Cubic Ti3Ru5 from first principles

This crystal was modelled from Fe (Im-3m) by replacing 37.5% of the Fe by Ti in an ordered pattern, then replacing Fe by Ru.

How was it computed?
We optimised the atoms and lattice with plane-wave PBEsol in VASP, keeping the symmetry. We then ran r2SCAN (VASP) on the result. For comparison we relaxed it with the machine-learned potential SevenNet-l3i5.

Computing times, on virtual CPUs of a shared server
Method | k-points | One run
PBEsol (VASP) | 10×10×10 | 96 s on 4 CPUs
r2SCAN (VASP) | 10×10×10 | 4.8 min on 4 CPUs
SevenNet-l3i5 | n/a | under 1 s on 1 CPU
One run is the wall time to compute the 8-atom cell from scratch, at fixed geometry with those k-points, plus any analysis of its bands, orbitals and charges, which differs between methods.

A machine-learned potential finds that this structure, once disturbed, distorts and gains at least 8 meV per atom. Bulk Ti3Ru5 was computed with parallel spins. At its relaxed geometry under PBEsol, one antiparallel start ends about 45 meV per magnetic atom higher, and no other order was tried.

Where are the atoms?
The crystal is cubic (Im-3m). Its primitive cell in extended XYZ format, in Å:
8
Lattice="3.0377 -3.0377 3.0377 -3.0377 3.0377 3.0377 -3.0377 -3.0377 -3.0377" pbc="T T T"
Ti 0 0 0
Ti -3.038 0 0
Ti 0 -3.038 0
Ru -1.519 -1.519 -1.519
Ru -1.519 1.519 1.519
Ru 1.519 -1.519 1.519
Ru 0 0 3.038
Ru -1.519 -1.519 1.519

What does the calculation predict?
Property | PBEsol | SevenNet-l3i5 | r2SCAN
Formation energy (eV/atom) | −0.389 | −0.481 | n/a
Spin moment per atom (μB) | 0.18 | n/a | 0.29
Volume per atom (Å³) | 14.02 | 14.55 | n/a
Bulk modulus (GPa) | n/a | 250 | n/a

It has no band gap in PBEsol, and the states at the Fermi level are mainly Ru d.

What is known of its stability?
At 0 K, SevenNet-l3i5 finds no imaginary vibration in a supercell of 64 atoms.